Relaxed structures: Mg4La4N4SO3

Biaxial strain was applied to Mg4La4N4SO3 in the (001) plane. Positive strain is tensile. Indices refer to the conventional cell of the ordered crystal (Cm). The atoms and the rest of the lattice relaxed, so that the only stress is the imposed one.

Mg4La4N4SO3 (Cm), relaxed in HSE06 (VASP):
{"group": "Cm", "cell": {"a": 11.616, "b": 7.686, "c": 8.272, "beta": 130.75}, "sites": [["La", "4b", 0.0917, 0.2619, 0.217], ["La", "4b", 0.1529, 0.243, 0.8172], ["Mg", "2a", 0.3353, 0, 0.6832], ["Mg", "2a", 0.3543, 0, 0.2769], ["Mg", "2a", 0.3683, 0.5, 0.699], ["Mg", "2a", 0.4028, 0.5, 0.3233], ["N", "4b", 0.3576, 0.2511, 0.1674], ["N", "4b", 0.457, 0.2454, 0.8419], ["O", "2a", 0.1285, 0, 0.6219], ["O", "2a", 0.229, 0, 0.3627], ["O", "2a", 0.2676, 0.5, 0.3853], ["S", "2a", 0.1158, 0.5, 0.5608]]}

Mg4La4N4SO3 (Cm), +1.5% biaxial strain in the (001) plane, relaxed in HSE06 (VASP):
{"group": "Cm", "cell": {"a": 11.791, "b": 7.803, "c": 8.237, "beta": 131.84}, "sites": [["La", "4b", 0.0928, 0.2612, 0.2211], ["La", "4b", 0.1487, 0.242, 0.8124], ["Mg", "2a", 0.3358, 0, 0.6858], ["Mg", "2a", 0.3544, 0, 0.277], ["Mg", "2a", 0.3695, 0.5, 0.7022], ["Mg", "2a", 0.3996, 0.5, 0.3191], ["N", "4b", 0.3586, 0.2506, 0.1684], ["N", "4b", 0.4575, 0.2454, 0.8412], ["O", "2a", 0.1297, 0, 0.6215], ["O", "2a", 0.2298, 0, 0.361], ["O", "2a", 0.2671, 0.5, 0.3832], ["S", "2a", 0.1191, 0.5, 0.5639]]}

Mg4La4N4SO3 (Cm), +1.5% biaxial strain in the (001) plane, relaxed in PBEsol (VASP):
{"group": "Cm", "cell": {"a": 11.728, "b": 7.79, "c": 8.165, "beta": 131.9}, "sites": [["La", "4b", 0.0947, 0.2622, 0.2258], ["La", "4b", 0.1472, 0.2429, 0.8082], ["Mg", "2a", 0.3378, 0, 0.6893], ["Mg", "2a", 0.3509, 0, 0.2721], ["Mg", "2a", 0.373, 0.5, 0.7085], ["Mg", "2a", 0.3992, 0.5, 0.3166], ["N", "4b", 0.3578, 0.2509, 0.1678], ["N", "4b", 0.4578, 0.2443, 0.8424], ["O", "2a", 0.1297, 0, 0.6204], ["O", "2a", 0.2283, 0, 0.3605], ["O", "2a", 0.2685, 0.5, 0.3853], ["S", "2a", 0.1181, 0.5, 0.5588]]}

Mg4La4N4SO3 (Cm), +1.5% biaxial strain in the (001) plane, relaxed in r2SCAN (VASP):
{"group": "Cm", "cell": {"a": 11.848, "b": 7.79, "c": 8.244, "beta": 132.18}, "sites": [["La", "4b", 0.3541, 0.2411, 0.191], ["La", "4b", 0.406, 0.2613, 0.7758], ["Mg", "2a", 0.101, 0.5, 0.6829], ["Mg", "2a", 0.1298, 0.5, 0.2942], ["Mg", "2a", 0.146, 0, 0.7238], ["Mg", "2a", 0.164, 0, 0.313], ["N", "4b", 0.0432, 0.2449, 0.158], ["N", "4b", 0.1432, 0.2504, 0.8329], ["O", "2a", 0.228, 0.5, 0.6109], ["O", "2a", 0.2669, 0, 0.6365], ["O", "2a", 0.3706, 0, 0.3856], ["S", "2a", 0.3807, 0.5, 0.4378]]}

Mg4La4N4SO3 (Cm), +3% biaxial strain in the (001) plane, relaxed in HSE06 (VASP):
{"group": "Cm", "cell": {"a": 11.965, "b": 7.919, "c": 8.207, "beta": 132.95}, "sites": [["La", "4b", 0.094, 0.2605, 0.2252], ["La", "4b", 0.1444, 0.2408, 0.8073], ["Mg", "2a", 0.3365, 0, 0.6883], ["Mg", "2a", 0.3547, 0, 0.2775], ["Mg", "2a", 0.3708, 0.5, 0.7054], ["Mg", "2a", 0.3966, 0.5, 0.3146], ["N", "4b", 0.3596, 0.25, 0.1696], ["N", "4b", 0.4576, 0.2454, 0.8402], ["O", "2a", 0.1309, 0, 0.6212], ["O", "2a", 0.2303, 0, 0.3591], ["O", "2a", 0.2665, 0.5, 0.3811], ["S", "2a", 0.1227, 0.5, 0.5684]]}

Mg4La4N4SO3 (Cm), +3% biaxial strain in the (001) plane, relaxed in PBEsol (VASP):
{"group": "Cm", "cell": {"a": 11.895, "b": 7.905, "c": 8.129, "beta": 133.08}, "sites": [["La", "4b", 0.0964, 0.2386, 0.4619], ["La", "4b", 0.1422, 0.2585, 0.9821], ["Mg", "2a", 0.3387, 0.5, 0.4848], ["Mg", "2a", 0.3511, 0.5, 0.93], ["Mg", "2a", 0.3748, 0, 0.5368], ["Mg", "2a", 0.3957, 0, 0.9801], ["N", "4b", 0.359, 0.2498, 0.0486], ["N", "4b", 0.4577, 0.2558, 0.5747], ["O", "2a", 0.1309, 0.5, 0.142], ["O", "2a", 0.2288, 0.5, 0.5993], ["O", "2a", 0.2679, 0, 0.6526], ["S", "2a", 0.1219, 0, 0.1801]]}

Mg4La4N4SO3 (Cm), +3% biaxial strain in the (001) plane, relaxed in r2SCAN (VASP):
{"group": "Cm", "cell": {"a": 11.969, "b": 7.905, "c": 8.213, "beta": 133.07}, "sites": [["La", "4b", 0.0957, 0.2395, 0.4624], ["La", "4b", 0.141, 0.2603, 0.979], ["Mg", "2a", 0.337, 0.5, 0.4839], ["Mg", "2a", 0.3542, 0.5, 0.9323], ["Mg", "2a", 0.3719, 0, 0.5339], ["Mg", "2a", 0.3956, 0, 0.9794], ["N", "4b", 0.3575, 0.2503, 0.0469], ["N", "4b", 0.4569, 0.2551, 0.5727], ["O", "2a", 0.1304, 0.5, 0.1476], ["O", "2a", 0.2339, 0.5, 0.606], ["O", "2a", 0.2721, 0, 0.6563], ["S", "2a", 0.123, 0, 0.179]]}

Mg4La4N4SO3 (Cm), +4.5% biaxial strain in the (001) plane, relaxed in HSE06 (VASP):
{"group": "Cm", "cell": {"a": 11.763, "b": 8.034, "c": 8.175, "beta": 132.19}, "sites": [["La", "4b", 0.0956, 0.2402, 0.4616], ["La", "4b", 0.1398, 0.2605, 0.978], ["Mg", "2a", 0.3373, 0.5, 0.4839], ["Mg", "2a", 0.3551, 0.5, 0.9322], ["Mg", "2a", 0.3724, 0, 0.5361], ["Mg", "2a", 0.3935, 0, 0.9772], ["N", "4b", 0.3606, 0.2506, 0.0498], ["N", "4b", 0.4573, 0.2547, 0.5761], ["O", "2a", 0.1319, 0.5, 0.1431], ["O", "2a", 0.2305, 0.5, 0.6042], ["O", "2a", 0.2662, 0, 0.6533], ["S", "2a", 0.1267, 0, 0.1793]]}

Mg4La4N4SO3 (Cm), +4.5% biaxial strain in the (001) plane, relaxed in PBEsol (VASP):
{"group": "Cm", "cell": {"a": 11.581, "b": 8.021, "c": 8.096, "beta": 131.91}, "sites": [["La", "4b", 0.0986, 0.2392, 0.4607], ["La", "4b", 0.1361, 0.2604, 0.9777], ["Mg", "2a", 0.3398, 0.5, 0.4836], ["Mg", "2a", 0.3513, 0.5, 0.9305], ["Mg", "2a", 0.3773, 0, 0.5362], ["Mg", "2a", 0.3917, 0, 0.979], ["N", "4b", 0.3602, 0.2507, 0.0491], ["N", "4b", 0.4573, 0.2561, 0.5756], ["O", "2a", 0.1319, 0.5, 0.1455], ["O", "2a", 0.2289, 0.5, 0.6025], ["O", "2a", 0.2687, 0, 0.6546], ["S", "2a", 0.1264, 0, 0.1821]]}

Mg4La4N4SO3 (Cm), +4.5% biaxial strain in the (001) plane, relaxed in r2SCAN (VASP):
{"group": "Cm", "cell": {"a": 11.679, "b": 8.02, "c": 8.185, "beta": 131.94}, "sites": [["La", "4b", 0.3646, 0.262, 0.025], ["La", "4b", 0.4021, 0.24, 0.5385], ["Mg", "2a", 0.1078, 0, 0.0215], ["Mg", "2a", 0.126, 0, 0.4666], ["Mg", "2a", 0.1456, 0.5, 0.0671], ["Mg", "2a", 0.1621, 0.5, 0.5171], ["N", "4b", 0.0434, 0.2553, 0.4266], ["N", "4b", 0.142, 0.2511, 0.9532], ["O", "2a", 0.2269, 0, 0.3414], ["O", "2a", 0.2658, 0.5, 0.391], ["O", "2a", 0.3688, 0.5, 0.8492], ["S", "2a", 0.3728, 0, 0.8191]]}

Mg4La4N4SO3 (Cm), +4.5% biaxial strain in the (001) plane, other dimensions held, relaxed in HSE06 (VASP):
{"group": "Cm", "cell": {"a": 12.14, "b": 8.034, "c": 8.431, "beta": 131.99}, "sites": [["La", "4b", 0.0883, 0.2586, 0.2122], ["La", "4b", 0.1514, 0.2395, 0.819], ["Mg", "2a", 0.3333, 0, 0.6801], ["Mg", "2a", 0.3602, 0, 0.2857], ["Mg", "2a", 0.3638, 0.5, 0.6912], ["Mg", "2a", 0.3974, 0.5, 0.3208], ["N", "4b", 0.3627, 0.2493, 0.1693], ["N", "4b", 0.4607, 0.2478, 0.8413], ["O", "2a", 0.1307, 0, 0.6304], ["O", "2a", 0.2279, 0, 0.3574], ["O", "2a", 0.2578, 0.5, 0.3714], ["S", "2a", 0.1228, 0.5, 0.5791]]}

Mg4La4N4SO3 (Cm), +4.5% biaxial strain in the (001) plane, other dimensions held, relaxed in PBEsol (VASP):
{"group": "Cm", "cell": {"a": 12.075, "b": 8.021, "c": 8.363, "beta": 131.97}, "sites": [["La", "4b", 0.0901, 0.2597, 0.2167], ["La", "4b", 0.1507, 0.2407, 0.816], ["Mg", "2a", 0.3353, 0, 0.6837], ["Mg", "2a", 0.3569, 0, 0.2815], ["Mg", "2a", 0.3671, 0.5, 0.6959], ["Mg", "2a", 0.3974, 0.5, 0.3193], ["N", "4b", 0.3621, 0.2499, 0.1691], ["N", "4b", 0.4611, 0.2465, 0.8421], ["O", "2a", 0.1305, 0, 0.6305], ["O", "2a", 0.2258, 0, 0.3564], ["O", "2a", 0.2576, 0.5, 0.3713], ["S", "2a", 0.1217, 0.5, 0.5734]]}

Mg4La4N4SO3 (Cm), +4.5% biaxial strain in the (001) plane, other dimensions held, relaxed in r2SCAN (VASP):
{"group": "Cm", "cell": {"a": 12.198, "b": 8.02, "c": 8.441, "beta": 132.27}, "sites": [["La", "4b", 0.3503, 0.2397, 0.1832], ["La", "4b", 0.4104, 0.2593, 0.7849], ["Mg", "2a", 0.1021, 0.5, 0.6793], ["Mg", "2a", 0.1353, 0.5, 0.3063], ["Mg", "2a", 0.1407, 0, 0.7151], ["Mg", "2a", 0.1672, 0, 0.3191], ["N", "4b", 0.0401, 0.2471, 0.1584], ["N", "4b", 0.1391, 0.2494, 0.8314], ["O", "2a", 0.238, 0.5, 0.624], ["O", "2a", 0.2699, 0, 0.6408], ["O", "2a", 0.3695, 0, 0.3749], ["S", "2a", 0.3774, 0.5, 0.425]]}
